Relaxed structures: HfZr3O8

Hydrostatic pressure was applied to HfZr3O8. The atoms and the lattice relaxed at each pressure.

HfZr3O8 (P4/mmm), at 2.5 GPa, relaxed in PBEsol (VASP):
{"group": "P4/mmm", "cell": {"a": 3.563, "c": 10.08}, "sites": [["Hf", "1c", 0.5, 0.5, 0], ["O", "4i", 0, 0.5, 0.1235], ["O", "4i", 0, 0.5, 0.3746], ["Zr", "1d", 0.5, 0.5, 0.5], ["Zr", "2g", 0, 0, 0.2492]]}

HfZr3O8 (P4/mmm), at 5 GPa, relaxed in PBEsol (VASP):
{"group": "P4/mmm", "cell": {"a": 3.552, "c": 10.049}, "sites": [["Hf", "1c", 0.5, 0.5, 0], ["O", "4i", 0, 0.5, 0.1235], ["O", "4i", 0, 0.5, 0.3746], ["Zr", "1d", 0.5, 0.5, 0.5], ["Zr", "2g", 0, 0, 0.2492]]}

HfZr3O8 (P4/mmm), at 7.5 GPa, relaxed in PBEsol (VASP):
{"group": "P4/mmm", "cell": {"a": 3.542, "c": 10.02}, "sites": [["Hf", "1c", 0.5, 0.5, 0], ["O", "4i", 0, 0.5, 0.1235], ["O", "4i", 0, 0.5, 0.3746], ["Zr", "1d", 0.5, 0.5, 0.5], ["Zr", "2g", 0, 0, 0.2492]]}
